Relaxed structures: Mn2NiCdSb2

In Mn2NiCdSb2, every Ni atom was replaced by Cu or Pd. Each began in the structure of Mn2NiCdSb2, and the atoms and the lattice relaxed within its symmetry.

Mn2PdCdSb2 (R3m), held on the lattice of Mn2NiCdSb2, spin-polarized, relaxed in PBEsol (VASP):
{"group": "R3m", "cell": {"a": 3.988, "c": 26.107}, "sites": [["Cd", "3a", 0, 0, 0.124], ["Mn", "3a", 0, 0, 0.2445], ["Mn", "3a", 0, 0, 0.7283], ["Pd", "3a", 0, 0, 0.6247], ["Sb", "3a", 0, 0, 0.0051], ["Sb", "3a", 0, 0, 0.5236]]}
